Relaxed structures: CdZn3O4

Biaxial strain was applied to CdZn3O4 in the (0001) plane. Positive strain is tensile. Indices refer to the conventional cell of the ordered crystal (R3m). The atoms and the rest of the lattice relaxed, so that the only stress is the imposed one.

CdZn3O4 (R3m), relaxed in PBEsol (VASP):
{"group": "R3m", "cell": {"a": 3.285, "c": 32.94}, "sites": [["Cd", "3a", 0, 0, 0.7479], ["O", "3a", 0, 0, 0.1902], ["O", "3a", 0, 0, 0.4454], ["O", "3a", 0, 0, 0.6812], ["O", "3a", 0, 0, 0.9357], ["Zn", "3a", 0, 0, 0.2498], ["Zn", "3a", 0, 0, 0.5043], ["Zn", "3a", 0, 0, 0.9954]]}

CdZn3O4 (R3m), -1.5% biaxial strain in the (0001) plane, relaxed in PBEsol (VASP):
{"group": "R3m", "cell": {"a": 3.236, "c": 33.365}, "sites": [["Cd", "3a", 0, 0, 0.7473], ["O", "3a", 0, 0, 0.1907], ["O", "3a", 0, 0, 0.4459], ["O", "3a", 0, 0, 0.6818], ["O", "3a", 0, 0, 0.9363], ["Zn", "3a", 0, 0, 0.2493], ["Zn", "3a", 0, 0, 0.5038], ["Zn", "3a", 0, 0, 0.9949]]}

CdZn3O4 (R3m), -0.75% biaxial strain in the (0001) plane, relaxed in PBEsol (VASP):
{"group": "R3m", "cell": {"a": 3.261, "c": 33.151}, "sites": [["Cd", "3a", 0, 0, 0.2524], ["O", "3a", 0, 0, 0.064], ["O", "3a", 0, 0, 0.3185], ["O", "3a", 0, 0, 0.5543], ["O", "3a", 0, 0, 0.8095], ["Zn", "3a", 0, 0, 0.0048], ["Zn", "3a", 0, 0, 0.496], ["Zn", "3a", 0, 0, 0.7504]]}

CdZn3O4 (R3m), +0.75% biaxial strain in the (0001) plane, relaxed in PBEsol (VASP):
{"group": "R3m", "cell": {"a": 3.31, "c": 32.729}, "sites": [["Cd", "3a", 0, 0, 0.7482], ["O", "3a", 0, 0, 0.19], ["O", "3a", 0, 0, 0.4452], ["O", "3a", 0, 0, 0.681], ["O", "3a", 0, 0, 0.9355], ["Zn", "3a", 0, 0, 0.25], ["Zn", "3a", 0, 0, 0.5046], ["Zn", "3a", 0, 0, 0.9956]]}

CdZn3O4 (R3m), +1.5% biaxial strain in the (0001) plane, relaxed in PBEsol (VASP):
{"group": "R3m", "cell": {"a": 3.335, "c": 32.522}, "sites": [["Cd", "3a", 0, 0, 0.2515], ["O", "3a", 0, 0, 0.0648], ["O", "3a", 0, 0, 0.3193], ["O", "3a", 0, 0, 0.5551], ["O", "3a", 0, 0, 0.8103], ["Zn", "3a", 0, 0, 0.0042], ["Zn", "3a", 0, 0, 0.4952], ["Zn", "3a", 0, 0, 0.7498]]}

CdZn3O4 (R3m), +1.5% biaxial strain in the (0001) plane, other dimensions held, relaxed in PBEsol (VASP):
{"group": "R3m", "cell": {"a": 3.335, "c": 32.94}, "sites": [["Cd", "3a", 0, 0, 0.2516], ["O", "3a", 0, 0, 0.0645], ["O", "3a", 0, 0, 0.3189], ["O", "3a", 0, 0, 0.5549], ["O", "3a", 0, 0, 0.8101], ["Zn", "3a", 0, 0, 0.0044], ["Zn", "3a", 0, 0, 0.4956], ["Zn", "3a", 0, 0, 0.75]]}
